Computed properties of Hf2ZrTaW4Si4 (Amm2)

Hf2ZrTaW4Si4 was modelled from HfTaW2Si2 (Fmm2; itself made from Ta2Si by substitution) by making a 1 + 1 superlattice of Ta and Zr (010) planes (on the ordered crystal's own axes).

Our DFT code relaxed the cell in r2SCAN, with our DFT code's soft PAW datasets, plane waves to 500 eV, Gaussian smearing of 0.1 eV. A copy was also relaxed with the hybrid HSE06 (our DFT code) and PBEsol (our DFT code).

Computing times, on virtual CPUs of a shared AMD EPYC server
Method | k-points | One run
r2SCAN (our DFT code) | 8×8×4 | 2.7 min on 1 CPU
r2SCAN (VASP) | 8×8×4 | not given
PBEsol (our DFT code) | 8×8×4 | 2.1 min on 1 CPU
MVS (VASP) | 8×8×4 | not given
r2SCAN+SOC (our DFT code) | 8×8×4 | 3.2 min on 2 CPUs
HSE06 (our DFT code) | 8×8×4 | 1.7 min on 8 CPUs
One run is the wall time to compute the 12-atom cell from scratch, at fixed geometry with those k-points, plus any analysis of its bands, orbitals and charges, which differs between methods.

HSE06 tends to make a metal's bands too wide and its moments too large, so a GGA is often nearer to measurement. The density of states is a broadened average over interpolated bands, and can be 20% or more from the value at the Fermi level itself. The k-mesh alone can make changes of about 3% in the density of states, so its trend here is hardly resolved.

Property | Method and value
Formation energy (eV/atom) | r2SCAN gives −0.412, HSE06 gives −0.411, PBEsol gives −0.454
Volume per atom (Å³) | r2SCAN gives 15.89, HSE06 gives 15.85, PBEsol gives 15.69
Density of states within 0.4 eV of E_F (states/eV per atom) | r2SCAN gives 0.62, HSE06 gives 0.51, PBEsol gives 0.66

It has no band gap in r2SCAN. It has none in HSE06 either.

At 0 K, the machine-learned potential PET-OMat-S finds no imaginary vibration in a supercell of 48 atoms.

The crystal is orthorhombic (Amm2). Its primitive cell in fractional coordinates:
a, b, c = 4.944, 4.944, 8.843 Å; α, β, γ = 90°, 90°, 118.13°
Si 0.4992 0.9967 0.2531
Si 0.0033 0.5008 0.7469
Si 0.0033 0.5008 0.2531
Si 0.4992 0.9967 0.7469
Hf 0.1642 0.8358 0
Hf 0.6577 0.3423 0.5
Zr 0.8399 0.1601 0
Ta 0.3296 0.6704 0.5
W 0.5009 0.4991 0.1645
W 0.0009 0.9991 0.6564
W 0.0009 0.9991 0.3436
W 0.5009 0.4991 0.8355